Computed properties of CrRu5 (Cmmm)

CrRu5 was derived from CrPt5 (Cmmm) by replacing Pt by Ru.

How was it computed?
Structure relaxed by PBEsol in the program VASP. Relaxed separately: the machine-learned potential MACE-MPA-0.

Computing times, on virtual CPUs of a shared Intel Xeon server
Method | k-points | One run
PBEsol (VASP) | 10×10×10 | not given
r2SCAN (VASP) | 10×10×10 | not given
MACE-MPA-0 | n/a | under 1 s on 1 CPU
PBEsol+DMFT (w2dynamics) | 10×10×10 | 16 min on 16 CPUs
One run is the wall time to compute the 6-atom cell from scratch, at fixed geometry with those k-points, plus any analysis of its bands, orbitals and charges, which differs between methods. DMFT's k-points and times are for primitive cells, which can have fewer atoms, and one run covers its bands and all the iterations of its loop.

The properties listed below are for a state with no moment on Cr. The density of states is a broadened average over interpolated bands, and can be 20% or more from the value at the Fermi level itself.

What does the calculation predict?
Method | Formation energy (eV/atom) | Volume per atom (Å³) | Bulk modulus (GPa) | Density of states at E_F (states/eV per atom)
PBEsol | 0.118 | 13.08 | n/a | 1.20
MACE-MPA-0 | 0.100 | 13.73 | 292 | n/a

It has no band gap in PBEsol, and the states at the Fermi level are mainly Ru d and Cr d. Dynamical mean-field theory (PBEsol+DMFT in w2dynamics; U = 4.5 eV and J = 0.7 eV on Cr d; U = 4.7 eV and J = 0.62 eV on Ru d) describes the paramagnet at 600 K. Such results depend on U and J. The paramagnet is a Fermi liquid. It has a mass enhancement of 1.3 and no large unscreened d moment.

What is known of its stability?
At 0 K, MACE-MPA-0 finds no imaginary vibration in a supercell of 48 atoms. In PBEsol it is unstable against its elements.

Where are the atoms?
{"space_group": "Cmmm (No. 65)", "abc_angstrom": [3.74, 11.229, 3.738], "angles": [90, 90, 90], "sites": [["Cr", "2a", 0, 0, 0], ["Ru", "2c", 0, 0.5, 0.5], ["Ru", "4i", 0, 0.3343, 0], ["Ru", "4j", 0, 0.1644, 0.5]]}